Relaxed structures: CoNi3Ge2Si2

In CoNi3Ge2Si2, a fraction x of the Co atoms was replaced by Ir. Every composition used one cell of 16 atoms with 2 of these sites, and the atoms and the lattice relaxed.

CoNi3Ge2Si2 (Pm), relaxed in PBE (VASP):
{"group": "Pm", "cell": {"a": 5.289, "b": 3.34, "c": 11.634, "beta": 90.13}, "sites": [["Co", "1b", 0.4911, 0.5, 0.8472], ["Co", "1b", 0.5065, 0.5, 0.3461], ["Ge", "1a", 0.1951, 0, 0.2911], ["Ge", "1b", 0.3175, 0.5, 0.0397], ["Ge", "1b", 0.3176, 0.5, 0.537], ["Ge", "1b", 0.8124, 0.5, 0.7113], ["Ni", "1a", 0.0007, 0, 0.594], ["Ni", "1a", 0.5008, 0, 0.656], ["Ni", "1a", 0.5198, 0, 0.155], ["Ni", "1a", 0.9931, 0, 0.0954], ["Ni", "1b", 0.9835, 0.5, 0.4041], ["Ni", "1b", 0.9895, 0.5, 0.9042], ["Si", "1a", 0.1966, 0, 0.7945], ["Si", "1a", 0.6804, 0, 0.9566], ["Si", "1a", 0.6832, 0, 0.4571], ["Si", "1b", 0.8122, 0.5, 0.2108]]}

IrNi3Ge2Si2 (Pm), relaxed in PBE (VASP):
{"group": "Pm", "cell": {"a": 5.345, "b": 3.439, "c": 11.859, "beta": 90.09}, "sites": [["Ge", "1a", 0.1799, 0, 0.2879], ["Ge", "1b", 0.3093, 0.5, 0.0451], ["Ge", "1b", 0.3145, 0.5, 0.5432], ["Ge", "1b", 0.8198, 0.5, 0.7047], ["Ir", "1b", 0.4915, 0.5, 0.8465], ["Ir", "1b", 0.5104, 0.5, 0.3461], ["Ni", "1a", 0.0056, 0, 0.5957], ["Ni", "1a", 0.5014, 0, 0.6537], ["Ni", "1a", 0.5163, 0, 0.1522], ["Ni", "1a", 0.9931, 0, 0.0966], ["Ni", "1b", 0.9899, 0.5, 0.9036], ["Ni", "1b", 0.9926, 0.5, 0.4054], ["Si", "1a", 0.1834, 0, 0.7901], ["Si", "1a", 0.686, 0, 0.9626], ["Si", "1a", 0.692, 0, 0.4633], ["Si", "1b", 0.8144, 0.5, 0.203]]}
